Relaxed structures: Sc2C

Superlattices of Sc2C and Sc2B were built with (001) interfaces. Each has n planes of C and then n of B, and n was varied. Each stands free: its atoms and lattice relaxed, so the two kinds of layer share one in-plane lattice. The two pure crystals are given unstrained, in the same structure.

Sc2C (Fd-3m), relaxed in r2SCAN (VASP):
{"group": "Fd-3m", "origin": 2, "cell": {"a": 9.481}, "sites": [["C", "16c", 0, 0, 0], ["Sc", "32e", 0.0084, 0.0084, 0.2416]]}

Sc2C (Fd-3m), relaxed in PBEsol (VASP):
{"group": "Fd-3m", "origin": 2, "cell": {"a": 9.387}, "sites": [["C", "16c", 0, 0, 0], ["Sc", "32e", 0.0085, 0.0085, 0.2415]]}

Sc4BC (Imma), 1 + 1 superlattice, relaxed in PBEsol (VASP):
{"group": "Imma", "cell": {"a": 6.639, "b": 6.751, "c": 9.809}, "sites": [["B", "4c", 0.25, 0.25, 0.25], ["C", "4b", 0, 0, 0.5], ["Sc", "8h", 0, 0.0016, 0.2679], ["Sc", "8i", 0.2294, 0.25, 0.4918]]}

Sc4BC (P-4m2), 2 + 2 superlattice, relaxed in PBEsol (VASP):
{"group": "P-4m2", "cell": {"a": 6.7, "c": 9.776}, "sites": [["B", "4j", 0, 0.2521, 0.6305], ["C", "4k", 0.2525, 0.5, 0.8813], ["Sc", "4j", 0, 0.2492, 0.3852], ["Sc", "4j", 0, 0.273, 0.8698], ["Sc", "4k", 0.2485, 0.5, 0.6438], ["Sc", "4k", 0.2708, 0.5, 0.1121]]}

Sc2B (Fd-3m), relaxed in r2SCAN (VASP):
{"group": "Fd-3m", "origin": 2, "cell": {"a": 10.08}, "sites": [["B", "16c", 0, 0, 0], ["Sc", "32e", 0.0135, 0.0135, 0.2365]]}

Sc2B (Fd-3m), relaxed in PBEsol (VASP):
{"group": "Fd-3m", "origin": 2, "cell": {"a": 9.897}, "sites": [["B", "16c", 0, 0, 0], ["Sc", "32e", 0.0111, 0.0111, 0.2389]]}
